Relaxed structures from a DFT study of interstitial O in Si3N4 (P63/m)

They can include metastable forms and reference structures, such as a clean host or a free molecule. Learned potentials proposed many of the starting structures, and made any amorphous part.

A periodic cell (N48OSi36, charge -2), relaxed in r2SCAN:
85
Lattice="3.8028 -6.5866 5.8122 -7.6055 0 5.8122 -3.8028 -6.5866 -5.8122" pbc="T T T"
N -2.817 -8.76 -2.179
N -6.166 -6.386 -2.159
N -2.451 -4.632 -2.174
N -1.359 -1.997 -0.755
N -1.037 -10.974 -0.736
Si -3.628 -9.277 -0.726
N -5.214 -8.579 -0.732
N -1.454 -6.806 -0.732
N -9.039 -6.73 -0.725
Si -6.235 -5.436 -0.728
Si -1.612 -5.085 -0.722
N -4.825 -4.43 -0.727
N -3.748 -2.261 0.631
Si -0.254 -10.506 0.742
N -7.624 -8.783 0.727
N -2.816 -8.783 0.73
N -0.02 -8.78 0.719
Si -6.031 -8.11 0.725
Si -1.417 -7.757 0.719
Si -9.002 -7.726 0.684
N -6.208 -6.384 0.727
N -2.434 -4.655 0.736
Si -4.009 -3.945 0.716
Si -2.187 -1.532 0.701
Si -2.571 -12.081 2.166
N -3.905 -11.005 2.192
N -1.092 -11.01 2.176
Si -3.641 -9.322 2.186
N -5.183 -8.52 2.174
N -9.053 -6.791 2.165
N -1.43 -6.803 2.169
Si -6.232 -5.435 2.18
Si 1.39 -5.426 2.188
Si -9.213 -5.064 2.183
Si -1.607 -5.075 2.198
N -7.619 -4.399 2.174
N -4.824 -4.424 2.171
N -0.01 -4.396 2.188
Si -7.385 -2.673 2.181
Si 0.186 -2.674 2.177
N -1.405 -1.988 2.181
Si -5.422 -0.958 3.5
Si -7.799 -10.468 3.65
Si -0.249 -10.524 3.612
N -2.797 -8.774 3.624
N -0.005 -8.802 3.596
N -7.638 -8.744 3.634
Si -6.025 -8.126 3.635
Si 1.594 -8.12 3.619
Si -1.39 -7.763 3.61
Si -9.023 -7.737 3.617
N -6.211 -6.384 3.634
N 1.394 -6.393 3.623
N -2.456 -4.615 3.644
Si -4.055 -3.852 3.639
N -6.544 -2.319 3.635
N -3.888 -2.159 3.641
Si -2.299 -1.53 3.631
N -6.138 -10.902 3.709
N -1.392 -6.813 5.047
Si -5.402 -11.579 5.106
N -3.785 -10.95 5.137
Si -3.576 -9.234 5.104
N -5.157 -8.504 5.102
Si -6.232 -5.443 5.088
Si 1.39 -5.439 5.073
Si -1.616 -5.088 5.106
N -7.628 -4.424 5.101
N -4.848 -4.414 5.093
N -0.013 -4.411 5.086
Si -7.384 -2.712 5.068
Si -6.024 -8.106 6.544
Si -1.27 -7.758 6.507
N 1.502 -6.396 6.491
N -2.479 -4.681 6.545
Si -4.025 -3.921 6.543
N -6.604 -2.181 6.531
N -6.253 -11.167 6.572
N -2.739 -8.734 6.555
N -6.208 -6.38 6.551
N -0.838 -6.795 7.845
N -5.186 -8.583 7.981
N -4.838 -4.374 8.011
Si -1.791 -5.283 8.072
O -2.903 -6.507 8.701

A periodic cell (N48OSi36), relaxed in r2SCAN:
85
Lattice="3.8028 -6.5866 5.8122 -7.6055 0 5.8122 -3.8028 -6.5866 -5.8122" pbc="T T T"
N -2.783 -8.759 -2.181
N -2.388 -4.528 -2.215
N -6.353 -6.445 -2.129
N -1.49 -6.706 -0.775
Si -1.593 -4.987 -0.754
N -1.008 -11.135 -0.734
Si -3.601 -9.249 -0.734
N -5.19 -8.564 -0.73
N -9.01 -6.815 -0.746
Si -6.234 -5.455 -0.722
N -4.814 -4.46 -0.74
N -1.382 -1.949 -0.742
N -7.606 -8.775 0.731
N -2.8 -8.712 0.705
N 0.041 -8.361 0.657
Si -6.015 -8.109 0.729
Si -8.984 -7.735 0.722
Si -1.485 -7.579 0.701
N -6.202 -6.39 0.735
N -2.416 -4.56 0.717
Si -4.028 -3.92 0.709
N -3.83 -2.208 0.726
Si -2.239 -1.546 0.712
Si -0.245 -10.997 0.787
O -0.321 -9.496 1.39
Si -2.511 -12.13 2.212
Si -5.403 -11.644 2.171
N -3.801 -10.979 2.164
Si -3.588 -9.259 2.163
N -5.18 -8.56 2.185
N -8.996 -6.797 2.185
N -1.518 -6.738 2.206
Si -6.219 -5.436 2.175
Si 1.386 -5.388 2.179
Si -9.162 -5.075 2.181
Si -1.602 -5.017 2.184
N -7.589 -4.385 2.167
N -4.812 -4.434 2.169
N -0.004 -4.364 2.173
Si -7.399 -2.669 2.17
Si 0.203 -2.648 2.175
N -1.386 -1.951 2.176
N -0.955 -11.454 2.286
N -6.216 -11.195 3.634
Si -0.223 -10.535 3.597
N -2.765 -8.8 3.613
Si -6.014 -8.098 3.641
Si 1.553 -8.118 3.615
Si -8.99 -7.731 3.638
Si -1.399 -7.732 3.63
N -6.205 -6.369 3.637
N 1.344 -6.39 3.596
N -2.424 -4.565 3.638
Si -4.018 -3.908 3.617
N -6.596 -2.16 3.616
N -3.823 -2.212 3.6
Si -2.242 -1.549 3.639
Si -5.182 -1.159 3.613
Si -7.805 -10.502 3.661
N -7.609 -8.782 3.672
N -0.034 -8.786 3.704
Si -5.361 -11.688 5.057
N -3.795 -10.979 5.085
Si -3.578 -9.269 5.073
N -5.135 -8.516 5.075
N -1.448 -6.776 5.08
Si 1.316 -5.471 5.065
Si -6.21 -5.376 5.064
Si -1.611 -5.05 5.084
N -7.597 -4.353 5.075
N -4.815 -4.369 5.071
N -0.014 -4.38 5.083
Si -7.398 -2.638 5.075
N -6.193 -11.32 6.512
N -2.785 -8.765 6.53
Si -5.908 -7.968 6.52
Si -1.391 -7.734 6.527
N 1.314 -6.419 6.517
N -6.089 -6.269 6.519
N -2.439 -4.603 6.54
Si -4.02 -3.898 6.543
N -6.596 -2.147 6.535
N -5.182 -8.542 7.975
N -1.418 -6.783 7.979
N -4.816 -4.378 8.017

A periodic cell (N48OSi36, charge +2), relaxed in r2SCAN:
85
Lattice="3.8028 -6.5866 5.8122 -7.6055 0 5.8122 -3.8028 -6.5866 -5.8122" pbc="T T T"
N -6.221 -6.398 -2.166
N -2.425 -4.613 -2.158
N -2.77 -8.774 -2.148
Si -1.438 -7.695 -2.094
N -1.384 -1.958 -0.763
N -1.027 -11.096 -0.719
Si -3.667 -9.286 -0.734
N -5.234 -8.581 -0.739
N -9.001 -6.803 -0.693
N -1.45 -6.754 -0.667
Si -6.214 -5.449 -0.723
Si -1.596 -5.005 -0.696
N -4.823 -4.409 -0.721
Si -0.251 -10.716 0.745
O -0.527 -8.93 0.686
N -2.973 -8.703 0.732
Si -6.02 -8.099 0.727
N -6.185 -6.382 0.737
Si -4.022 -3.905 0.737
N -3.788 -2.201 0.709
Si -2.206 -1.53 0.709
N -7.605 -8.78 0.845
Si -8.988 -7.747 0.762
Si -1.698 -7.615 0.77
N -2.432 -4.6 0.754
Si -2.455 -12.058 2.194
Si -5.398 -11.679 2.188
N -1.023 -11.077 2.206
N -3.817 -11.001 2.183
Si -3.622 -9.305 2.201
N -5.202 -8.571 2.192
N -8.97 -6.821 2.247
N -1.449 -6.766 2.201
Si -6.223 -5.406 2.168
Si 1.378 -5.397 2.202
Si -9.182 -5.082 2.227
Si -1.597 -5.024 2.21
N -7.612 -4.389 2.186
N -4.822 -4.406 2.19
N 0 -4.371 2.196
Si -7.373 -2.685 2.165
Si 0.206 -2.656 2.185
N -1.379 -1.968 2.178
N 0.02 -8.797 3.539
Si -0.215 -10.512 3.637
N -2.677 -8.858 3.574
Si 1.597 -8.105 3.577
Si -5.823 -7.973 3.63
Si -1.352 -7.754 3.625
N 1.385 -6.389 3.611
N -6.216 -6.326 3.641
Si -4.02 -3.904 3.644
N -6.609 -2.155 3.628
N -3.826 -2.196 3.641
Si -2.242 -1.529 3.622
Si -5.195 -1.154 3.647
N -6.199 -11.214 3.666
Si -7.785 -10.605 3.692
N -2.439 -4.606 3.655
N -7.492 -8.77 4.097
N -4.841 -8.311 4.986
Si -5.362 -11.671 5.121
N -3.788 -10.977 5.105
Si -3.438 -9.294 5.061
N -1.409 -6.815 5.082
Si 1.328 -5.476 5.085
Si -6.232 -5.356 5.089
Si -1.618 -5.091 5.099
N -7.615 -4.353 5.101
N -4.822 -4.373 5.109
N -0.024 -4.41 5.092
Si -7.403 -2.636 5.085
N -7.079 -8.848 5.541
Si -5.714 -7.942 6.389
N 1.38 -6.399 6.542
N -6.175 -6.319 6.54
N -6.237 -11.257 6.587
N -2.714 -8.808 6.551
Si -1.352 -7.745 6.551
N -2.442 -4.639 6.559
Si -4.003 -3.907 6.566
N -6.597 -2.152 6.55
N -5.176 -8.542 7.899
N -1.41 -6.802 8.004
N -4.811 -4.367 8.043

A periodic cell (N48OSi36, charge -1, atomic moments summing to 0.8 μB), relaxed in r2SCAN:
85
Lattice="3.8028 -6.5866 5.8122 -7.6055 0 5.8122 -3.8028 -6.5866 -5.8122" pbc="T T T"
N -2.813 -8.763 -2.178
N -6.196 -6.381 -2.174
N -2.442 -4.623 -2.17
N -1.034 -10.989 -0.725
Si -3.625 -9.272 -0.727
N -5.21 -8.569 -0.733
N -1.452 -6.803 -0.731
N -9.05 -6.745 -0.73
Si -6.237 -5.436 -0.727
Si -1.608 -5.083 -0.719
N -4.824 -4.432 -0.728
N -1.36 -1.978 -0.744
N -3.763 -2.254 0.645
Si -0.237 -10.496 0.737
N -7.625 -8.78 0.726
N -2.812 -8.785 0.729
N -0.017 -8.777 0.72
Si -6.032 -8.108 0.725
Si -1.414 -7.754 0.717
Si -9.005 -7.731 0.698
N -6.211 -6.384 0.725
N -2.432 -4.646 0.735
Si -4.009 -3.95 0.72
Si -2.196 -1.531 0.71
Si -2.488 -12.026 2.178
N -3.879 -11.009 2.197
N -1.06 -10.999 2.18
Si -3.639 -9.308 2.182
N -5.19 -8.533 2.175
N -9.052 -6.791 2.167
N -1.431 -6.8 2.165
Si -6.233 -5.437 2.181
Si 1.385 -5.426 2.19
Si -9.212 -5.065 2.187
Si -1.606 -5.073 2.195
N -7.619 -4.403 2.174
N -4.827 -4.421 2.173
N -0.011 -4.396 2.191
Si -7.394 -2.685 2.181
Si 0.189 -2.677 2.18
N -1.402 -1.983 2.181
Si -0.23 -10.512 3.627
N -2.798 -8.78 3.62
N -0.007 -8.794 3.606
N -7.637 -8.744 3.636
Si -6.027 -8.115 3.635
Si 1.592 -8.115 3.624
Si -1.396 -7.76 3.599
Si -9.024 -7.734 3.621
N -6.21 -6.381 3.635
N 1.399 -6.388 3.632
N -2.453 -4.607 3.641
Si -4.05 -3.87 3.638
N -6.555 -2.309 3.637
N -3.873 -2.163 3.643
Si -2.276 -1.525 3.631
Si -5.344 -1.048 3.556
N -6.162 -10.949 3.709
Si -7.815 -10.459 3.653
N -1.409 -6.811 5.04
Si -5.403 -11.593 5.11
N -3.793 -10.96 5.124
Si -3.593 -9.246 5.09
N -5.168 -8.517 5.097
Si -6.23 -5.441 5.091
Si 1.375 -5.435 5.083
Si -1.616 -5.081 5.098
N -7.625 -4.42 5.103
N -4.841 -4.414 5.094
N -0.018 -4.405 5.087
Si -7.391 -2.71 5.079
N -2.762 -8.754 6.543
Si -6.023 -8.102 6.544
Si -1.317 -7.795 6.458
N 1.431 -6.392 6.525
N -2.462 -4.653 6.543
Si -4.026 -3.917 6.545
N -6.603 -2.182 6.537
N -6.248 -11.173 6.568
N -6.205 -6.378 6.552
N -0.982 -6.839 7.847
N -5.184 -8.575 7.986
N -4.83 -4.388 8.014
Si -1.737 -5.193 8.055
O -2.829 -6.517 8.592

A periodic cell (N48OSi36, charge +1, atomic moments summing to 0.8 μB), relaxed in r2SCAN:
85
Lattice="3.8028 -6.5866 5.8122 -7.6055 0 5.8122 -3.8028 -6.5866 -5.8122" pbc="T T T"
N -2.791 -8.763 -2.183
N -2.391 -4.531 -2.213
Si -4.024 -3.971 -2.177
N -6.328 -6.441 -2.132
N -1.515 -6.694 -0.79
Si -1.594 -4.974 -0.751
N -1.012 -11.121 -0.714
Si -3.616 -9.26 -0.744
N -5.2 -8.573 -0.728
N -9.005 -6.817 -0.744
Si -6.236 -5.464 -0.716
N -4.816 -4.465 -0.722
N -1.392 -1.962 -0.743
N 0.036 -8.342 0.569
N -2.815 -8.717 0.702
Si -6.022 -8.11 0.729
Si -8.986 -7.739 0.722
Si -1.563 -7.547 0.674
N -6.206 -6.393 0.741
N -2.417 -4.573 0.725
Si -4.027 -3.925 0.724
N -3.828 -2.212 0.709
Si -2.237 -1.547 0.716
Si -0.236 -11.001 0.795
N -7.61 -8.779 0.757
O -0.291 -9.412 1.301
Si -2.51 -12.12 2.217
Si -5.407 -11.652 2.171
N -3.807 -10.981 2.166
Si -3.6 -9.267 2.167
N -5.189 -8.564 2.184
N -8.996 -6.799 2.184
N -1.463 -6.755 2.186
Si -6.219 -5.435 2.178
Si 1.393 -5.382 2.197
Si -9.158 -5.078 2.187
Si -1.591 -5.016 2.185
N -7.591 -4.385 2.171
N -4.815 -4.433 2.178
N 0.003 -4.368 2.177
Si -7.396 -2.672 2.169
Si 0.199 -2.649 2.17
N -1.392 -1.963 2.177
N -0.973 -11.372 2.282
N -6.217 -11.197 3.639
N -2.768 -8.795 3.608
N -0.035 -8.809 3.647
Si -6.007 -8.088 3.634
Si 1.56 -8.121 3.618
Si -9.012 -7.726 3.633
Si -1.399 -7.742 3.626
N -6.21 -6.367 3.644
N 1.355 -6.395 3.607
N -2.427 -4.593 3.635
Si -4.016 -3.915 3.623
N -6.606 -2.153 3.616
N -3.824 -2.217 3.605
Si -2.243 -1.55 3.638
Si -5.184 -1.163 3.614
Si -7.802 -10.511 3.675
N -7.615 -8.775 3.747
Si -5.359 -11.692 5.059
N -3.794 -10.984 5.086
Si -3.564 -9.28 5.069
N -5.125 -8.52 5.061
N -1.431 -6.789 5.073
Si 1.316 -5.475 5.078
Si -6.213 -5.366 5.064
Si -1.611 -5.064 5.085
N -7.599 -4.351 5.08
N -4.815 -4.372 5.081
N -0.015 -4.388 5.086
Si -7.4 -2.635 5.076
N -6.192 -11.314 6.52
N -2.789 -8.762 6.529
Si -5.83 -7.938 6.497
Si -1.388 -7.738 6.528
N 1.334 -6.417 6.53
N -6.097 -6.267 6.53
N -2.442 -4.617 6.539
N -6.601 -2.144 6.534
Si -4.017 -3.903 6.551
N -5.194 -8.543 7.964
N -1.411 -6.788 7.979
N -4.812 -4.373 8.03

A periodic cell (N48OSi36, charge +2), relaxed in r2SCAN:
85
Lattice="3.8028 -6.5866 5.8122 -7.6055 0 5.8122 -3.8028 -6.5866 -5.8122" pbc="T T T"
N -2.796 -8.763 -2.183
N -2.393 -4.535 -2.211
Si -4.027 -4.001 -2.165
N -6.318 -6.442 -2.136
N -1.524 -6.691 -0.792
N -1.016 -11.092 -0.692
Si -3.623 -9.265 -0.746
N -5.206 -8.578 -0.73
N -9 -6.82 -0.744
Si -6.241 -5.471 -0.714
Si -1.593 -4.972 -0.749
N -4.821 -4.469 -0.716
N -1.393 -1.965 -0.746
N 0.035 -8.349 0.541
N -2.816 -8.724 0.701
Si -6.022 -8.11 0.728
Si -8.988 -7.74 0.722
Si -1.579 -7.547 0.661
N -6.208 -6.396 0.742
N -2.418 -4.58 0.728
Si -4.028 -3.939 0.726
N -3.828 -2.216 0.672
Si -2.228 -1.542 0.712
Si -0.233 -10.992 0.811
N -7.61 -8.78 0.768
O -0.243 -9.355 1.346
Si -2.52 -12.118 2.217
Si -5.412 -11.656 2.171
N -3.815 -10.984 2.167
Si -3.606 -9.274 2.165
N -5.193 -8.565 2.186
N -8.993 -6.8 2.185
N -1.447 -6.766 2.176
Si -6.222 -5.436 2.176
Si 1.398 -5.375 2.204
Si -9.156 -5.079 2.19
Si -1.584 -5.014 2.184
N -7.592 -4.386 2.172
N -4.819 -4.431 2.178
N 0.007 -4.369 2.178
Si -7.393 -2.677 2.168
Si 0.199 -2.649 2.168
N -1.396 -1.971 2.172
N -0.989 -11.346 2.282
N -6.221 -11.203 3.642
N -2.77 -8.801 3.604
N -0.038 -8.82 3.624
Si -5.995 -8.077 3.636
Si 1.583 -8.109 3.614
Si -9.028 -7.719 3.634
Si -1.42 -7.74 3.622
N -6.209 -6.362 3.646
N 1.366 -6.388 3.615
N -2.43 -4.608 3.63
Si -4.017 -3.923 3.621
N -6.609 -2.152 3.614
N -3.824 -2.221 3.586
Si -2.239 -1.551 3.633
Si -5.188 -1.163 3.612
Si -7.801 -10.517 3.685
N -7.616 -8.769 3.782
Si -5.361 -11.696 5.061
N -3.796 -10.989 5.086
Si -3.561 -9.289 5.068
N -5.115 -8.518 5.057
N -1.425 -6.794 5.067
Si 1.315 -5.467 5.087
Si -6.218 -5.359 5.063
Si -1.613 -5.067 5.084
N -4.817 -4.367 5.084
N -0.019 -4.391 5.085
N -7.602 -4.349 5.083
Si -7.397 -2.634 5.076
N -6.197 -11.311 6.525
N -2.79 -8.764 6.527
Si -5.807 -7.929 6.486
Si -1.398 -7.737 6.524
N 1.341 -6.415 6.532
N -6.091 -6.265 6.534
N -2.447 -4.626 6.537
N -6.602 -2.143 6.533
Si -4.016 -3.903 6.554
N -5.194 -8.538 7.958
N -1.406 -6.792 7.975
N -4.809 -4.365 8.038

A periodic cell (N48OSi36), relaxed in r2SCAN:
85
Lattice="3.8028 -6.5866 5.8122 -7.6055 0 5.8122 -3.8028 -6.5866 -5.8122" pbc="T T T"
N -2.895 -8.771 -2.179
Si -1.447 -7.597 -2.179
O -3.225 -7.3 -2.179
N -6.227 -6.376 -2.181
N -2.419 -4.62 -2.179
N -1.051 -10.965 -0.729
Si -3.661 -9.295 -0.654
N -5.223 -8.589 -0.715
N -9.024 -6.775 -0.739
N -1.263 -6.744 -0.668
Si -6.234 -5.423 -0.73
Si -1.581 -5.042 -0.71
N -4.833 -4.402 -0.731
N -1.39 -1.96 -0.728
Si -0.225 -10.493 0.73
N -7.62 -8.778 0.716
N -0.008 -8.784 0.745
N -2.805 -8.734 0.734
Si -6.037 -8.093 0.733
Si -8.976 -7.716 0.719
Si -1.372 -7.731 0.734
N -6.184 -6.369 0.72
N -2.442 -4.609 0.731
Si -4.028 -3.904 0.724
N -3.826 -2.186 0.719
Si -2.238 -1.514 0.72
N -8.867 -6.74 2.126
Si 0.145 -2.708 2.107
Si -2.437 -12.01 2.184
Si -5.414 -11.637 2.18
N -3.819 -10.96 2.176
N -1.032 -10.995 2.182
Si -3.618 -9.24 2.195
N -5.213 -8.555 2.19
N -1.421 -6.796 2.193
Si -6.237 -5.421 2.176
Si 1.382 -5.433 2.18
Si -1.619 -5.078 2.185
Si -9.186 -5.04 2.164
N -7.602 -4.357 2.176
N -4.834 -4.396 2.177
N -0.017 -4.41 2.175
Si -7.403 -2.648 2.177
N -1.419 -2.004 2.167
N -6.256 -11.174 3.631
Si -0.21 -10.509 3.632
Si -7.838 -10.45 3.634
N -0.011 -8.787 3.635
N -7.681 -8.73 3.637
N -2.805 -8.749 3.639
Si -6.069 -8.091 3.636
Si 1.576 -8.104 3.63
Si -1.393 -7.748 3.639
N -6.192 -6.361 3.633
N 1.403 -6.377 3.634
N -2.449 -4.618 3.635
Si -4.03 -3.899 3.631
N -3.813 -2.184 3.626
N -6.597 -2.14 3.625
Si -2.219 -1.511 3.632
Si -5.185 -1.136 3.625
Si -5.411 -11.638 5.079
N -3.816 -10.967 5.085
Si -3.62 -9.248 5.086
N -5.213 -8.559 5.079
N -1.42 -6.791 5.083
Si -6.238 -5.42 5.087
Si 1.376 -5.434 5.089
Si -1.623 -5.075 5.087
N -7.6 -4.351 5.093
N -4.838 -4.393 5.085
N -0.02 -4.41 5.094
Si -7.399 -2.639 5.073
N -6.247 -11.196 6.533
N -2.809 -8.735 6.532
Si -6.026 -8.099 6.539
Si -1.4 -7.73 6.538
N -6.176 -6.372 6.541
N 1.402 -6.375 6.543
N -2.454 -4.62 6.54
Si -4.033 -3.9 6.536
N -6.602 -2.134 6.538
N -5.192 -8.55 7.993
N -1.417 -6.774 7.986
N -4.854 -4.37 7.999

A periodic cell (N48OSi36, charge -1, atomic moments summing to 0.8 μB), relaxed in r2SCAN:
85
Lattice="3.8028 -6.5866 5.8122 -7.6055 0 5.8122 -3.8028 -6.5866 -5.8122" pbc="T T T"
N -2.78 -8.747 -2.179
N -6.161 -6.375 -2.187
N -2.426 -4.579 -2.148
N -8.626 -6.842 -0.805
N -1.011 -10.942 -0.703
Si -3.587 -9.248 -0.722
N -5.177 -8.553 -0.721
N -1.422 -6.769 -0.732
Si -6.286 -5.425 -0.722
Si -1.585 -5.042 -0.714
N -4.85 -4.401 -0.72
N -1.369 -1.979 -0.725
O -10.567 -6.422 -0.274
N -2.788 -8.744 0.733
N -0.009 -8.726 0.738
Si -6.032 -8.096 0.733
Si -9.045 -7.682 0.686
Si -1.394 -7.714 0.723
N -6.178 -6.37 0.739
N -2.424 -4.603 0.741
Si -4.018 -3.909 0.724
N -3.795 -2.19 0.714
Si -2.196 -1.511 0.723
Si -0.193 -10.441 0.754
N -7.619 -8.764 0.754
Si -2.406 -12.007 2.182
Si -5.39 -11.644 2.198
N -3.793 -10.974 2.178
N -1.015 -10.974 2.189
Si -3.595 -9.256 2.187
N -5.176 -8.544 2.184
N -1.428 -6.784 2.186
N -9.038 -6.739 2.166
Si -6.216 -5.421 2.185
Si 1.393 -5.423 2.191
Si -1.586 -5.062 2.191
Si -9.188 -4.997 2.203
N -7.579 -4.366 2.223
N -4.804 -4.417 2.184
N 0.004 -4.393 2.197
Si -7.377 -2.652 2.191
Si 0.233 -2.682 2.175
N -1.344 -1.959 2.168
N -6.231 -11.171 3.62
Si -7.808 -10.476 3.639
N -7.607 -8.752 3.634
N -2.788 -8.774 3.646
N 0.004 -8.764 3.634
Si -6.009 -8.091 3.641
Si 1.603 -8.087 3.644
Si -8.988 -7.709 3.614
Si -1.393 -7.741 3.635
N -6.194 -6.366 3.639
N -2.408 -4.624 3.646
Si -3.989 -3.931 3.632
N -6.544 -2.165 3.641
N -3.749 -2.233 3.572
Si -2.181 -1.513 3.624
Si -5.111 -1.187 3.587
Si -0.218 -10.484 3.651
N 1.421 -6.362 3.651
Si -5.575 -11.778 5.144
N -3.879 -11.005 5.103
Si -3.624 -9.306 5.094
N -5.168 -8.513 5.091
N -1.41 -6.787 5.084
Si -6.215 -5.418 5.093
Si 1.412 -5.409 5.1
Si -1.578 -5.061 5.102
N -7.597 -4.379 5.093
N -4.803 -4.408 5.087
N 0.014 -4.38 5.097
Si -7.376 -2.657 5.089
N -2.78 -8.771 6.535
Si -6.005 -8.095 6.548
Si -1.382 -7.744 6.525
N -6.192 -6.362 6.548
N 1.421 -6.371 6.542
N -2.421 -4.602 6.548
Si -4.013 -3.884 6.55
N -6.536 -2.255 6.544
N -6.152 -10.948 6.623
N -5.147 -8.504 8.01
N -1.395 -6.792 7.973
N -4.821 -4.398 8.003

A periodic cell (N48OSi36, charge -1, atomic moments summing to 0.8 μB), relaxed in r2SCAN:
85
Lattice="3.8028 -6.5866 5.8122 -7.6055 0 5.8122 -3.8028 -6.5866 -5.8122" pbc="T T T"
N -2.798 -8.783 -2.182
N -6.204 -6.378 -2.205
N -2.413 -4.624 -2.19
N -1.021 -11.024 -0.726
Si -3.603 -9.273 -0.729
N -5.187 -8.575 -0.739
N -9.061 -6.801 -0.732
N -1.441 -6.803 -0.722
Si -6.26 -5.454 -0.734
Si -1.599 -5.072 -0.727
N -4.825 -4.444 -0.721
N -1.373 -1.976 -0.736
Si -0.201 -10.517 0.727
N -7.643 -8.828 0.714
N -2.795 -8.782 0.724
N -0.009 -8.798 0.719
Si -6.063 -8.135 0.701
Si -9 -7.753 0.723
Si -1.394 -7.753 0.728
N -6.387 -6.445 0.65
N -2.415 -4.578 0.722
Si -4.009 -3.897 0.721
N -3.798 -2.175 0.686
Si -2.212 -1.521 0.713
O -4.329 -6.245 2.054
Si -2.429 -12.016 2.167
Si -5.405 -11.663 2.172
N -3.816 -10.981 2.166
N -1.017 -11.014 2.174
Si -3.626 -9.255 2.171
N -5.247 -8.623 2.169
N -9.047 -6.818 2.178
N -1.384 -6.802 2.175
Si -5.97 -5.6 2.156
Si 1.358 -5.457 2.176
Si -9.128 -5.081 2.177
Si -1.622 -5.081 2.177
N -7.524 -4.47 2.171
N -0.017 -4.41 2.186
N -4.885 -4.17 2.182
Si -7.363 -2.764 2.17
Si 0.198 -2.694 2.175
N -1.38 -1.97 2.171
N -6.247 -11.221 3.625
Si -7.833 -10.522 3.626
Si -0.206 -10.528 3.632
N -7.637 -8.812 3.633
N -2.799 -8.769 3.62
N -0.008 -8.805 3.623
Si -6.046 -8.134 3.637
Si 1.595 -8.137 3.616
Si -9.004 -7.753 3.631
Si -1.39 -7.755 3.62
N 1.403 -6.407 3.628
N -2.43 -4.591 3.63
Si -4.017 -3.878 3.639
N -6.592 -2.189 3.63
Si -2.211 -1.51 3.624
Si -5.202 -1.158 3.629
N -6.293 -6.435 3.676
N -3.799 -2.166 3.659
N -3.818 -10.98 5.049
Si -5.406 -11.662 5.084
Si -3.603 -9.271 5.075
N -5.195 -8.593 5.08
N -1.424 -6.798 5.069
Si -6.249 -5.46 5.073
Si 1.374 -5.449 5.077
Si -1.606 -5.075 5.075
N -7.614 -4.402 5.098
N -4.837 -4.436 5.071
N -0.007 -4.407 5.083
Si -7.398 -2.689 5.079
N -6.217 -11.209 6.546
N -2.793 -8.768 6.521
Si -6.012 -8.133 6.539
Si -1.392 -7.749 6.525
N -6.2 -6.405 6.54
N 1.407 -6.383 6.531
N -2.446 -4.638 6.531
Si -4.04 -3.948 6.531
N -6.601 -2.193 6.537
N -5.164 -8.604 7.984
N -1.422 -6.801 7.983
N -4.84 -4.443 7.989

A periodic cell (N48OSi36, charge -1, atomic moments summing to 0.8 μB), relaxed in r2SCAN:
85
Lattice="3.8028 -6.5866 5.8122 -7.6055 0 5.8122 -3.8028 -6.5866 -5.8122" pbc="T T T"
N -2.729 -9.023 -2.173
Si -1.657 -7.585 -2.183
O -3.283 -6.941 -2.217
N -6.244 -6.378 -2.178
N -2.389 -4.568 -2.179
N -1.032 -11.003 -0.713
Si -3.616 -9.299 -0.717
N -5.198 -8.592 -0.725
N -9.026 -6.774 -0.738
N -1.29 -6.744 -0.664
Si -6.234 -5.423 -0.732
Si -1.575 -5.046 -0.708
N -4.834 -4.397 -0.733
N -1.381 -1.956 -0.721
Si -0.223 -10.499 0.733
N -7.614 -8.782 0.699
N -2.805 -8.748 0.722
Si -6.027 -8.103 0.72
Si -8.971 -7.716 0.729
Si -1.379 -7.735 0.724
N -6.18 -6.373 0.715
N -2.446 -4.603 0.73
Si -4.027 -3.902 0.723
N -3.82 -2.184 0.723
Si -2.221 -1.521 0.735
N -0.011 -8.788 0.753
N -8.867 -6.736 2.121
N -0.026 -4.424 2.149
Si -2.438 -12.011 2.188
Si -5.422 -11.633 2.186
N -3.822 -10.963 2.185
N -1.031 -10.995 2.188
Si -3.623 -9.241 2.181
N -5.219 -8.557 2.185
N -1.43 -6.802 2.191
Si -6.234 -5.427 2.176
Si 1.377 -5.432 2.176
Si -1.616 -5.08 2.18
Si -9.177 -5.044 2.163
N -7.592 -4.357 2.171
N -4.833 -4.393 2.174
Si 0.192 -2.706 2.177
Si -7.401 -2.649 2.183
N -1.398 -2.009 2.178
N -6.267 -11.162 3.632
Si -0.203 -10.51 3.633
Si -7.873 -10.418 3.636
N -2.811 -8.753 3.634
N -0.01 -8.784 3.639
N -7.712 -8.711 3.634
Si -6.11 -8.095 3.628
Si 1.58 -8.105 3.635
Si -1.398 -7.751 3.635
N -6.179 -6.359 3.63
N 1.397 -6.379 3.635
N -2.448 -4.627 3.635
Si -4.024 -3.9 3.629
N -3.806 -2.184 3.623
N -6.593 -2.147 3.634
Si -2.201 -1.511 3.633
Si -5.181 -1.138 3.631
Si -5.42 -11.634 5.077
N -3.819 -10.967 5.087
Si -3.629 -9.246 5.082
N -5.221 -8.56 5.072
N -1.428 -6.799 5.083
Si -6.234 -5.424 5.082
Si 1.373 -5.437 5.094
Si -1.618 -5.079 5.091
N -7.595 -4.355 5.094
N -4.834 -4.394 5.081
N -0.028 -4.427 5.122
Si -7.39 -2.643 5.094
N -6.239 -11.184 6.538
N -2.81 -8.736 6.532
Si -6.031 -8.104 6.535
Si -1.399 -7.731 6.54
N -6.181 -6.378 6.536
N -2.455 -4.623 6.539
Si -4.033 -3.905 6.537
N 1.402 -6.383 6.552
N -6.593 -2.144 6.558
N -5.188 -8.544 7.992
N -1.424 -6.775 7.99
N -4.837 -4.404 7.987
